Monoclinic IrGe from first principles

This crystal was built from IrSi (P21/c) by replacing Si by Ge.

r2SCAN: meta-GGA DFT (our DFT code), gave the structure
HSE06: hybrid DFT (our DFT code), relaxed for itself
PBEsol: plane-wave DFT (our DFT code), relaxed for itself
PET-OMat-S: machine-learned potential, relaxed for itself

Computing times, on virtual CPUs of a shared Intel Xeon server
Method | k-points | One run
r2SCAN (our DFT code) | 10×9×8 | 4.3 min on 2 CPUs
r2SCAN (VASP) | 10×9×8 | not given
PBEsol (our DFT code) | 10×9×8 | 3.7 min on 2 CPUs
r2SCAN+D3(BJ) (our DFT code) | 10×9×8 | 2.6 min on 2 CPUs
TASK (VASP) | 10×9×8 | not given
HSE06 (our DFT code) | 8×7×7 | 2 min on 8 CPUs
HSE12s (our DFT code) | 8×7×7 | 2.4 min on 8 CPUs
PET-OMat-S | n/a | under 1 s on 1 CPU
One run is the wall time to compute the 8-atom cell from scratch, at fixed geometry with those k-points, plus any analysis of its bands, orbitals and charges, which differs between methods.

HSE06 tends to make a metal's bands too wide and its moments too large, so a GGA is often nearer to measurement. The density of states is a broadened average over interpolated bands, and can be 20% or more from the value at the Fermi level itself.

Monoclinic, P21/c (No. 14), with a = 4.821 Å, b = 4.638 Å, c = 5.927 Å, β = 114.0°
Ge 4e (0.282, 0.145, 0.042)
Ir 4e (0.795, 0.365, 0.137)

At 0 K, PBEsol finds no imaginary vibration at the zone centre.

Property | Method and value
Formation energy (eV/atom) | r2SCAN gives −0.224, HSE06 gives −0.382, PBEsol gives −0.257, PET-OMat-S gives −0.203
Volume per atom (Å³) | r2SCAN gives 15.13, HSE06 gives 14.87, PBEsol gives 14.83, PET-OMat-S gives 15.60
Bulk modulus (GPa) | PBEsol gives 197, PET-OMat-S gives 147
Density of states at E_F (states/eV per atom) | r2SCAN gives 0.12, HSE06 gives 0.04, PBEsol gives 0.14
Shear modulus (GPa) | PBEsol gives 81, PET-OMat-S gives 54
Debye temperature from elasticity (K) | PBEsol gives 317, PET-OMat-S gives 261
Highest phonon at Γ (cm⁻¹) | PBEsol gives 292, PET-OMat-S gives 274

It has no band gap in r2SCAN, and the states at the Fermi level are mainly Ir d. It has none in HSE06 or HSE12s either.

A sample of this composition has been made, with a cell that fits Pnma (Hirai et al., 2013).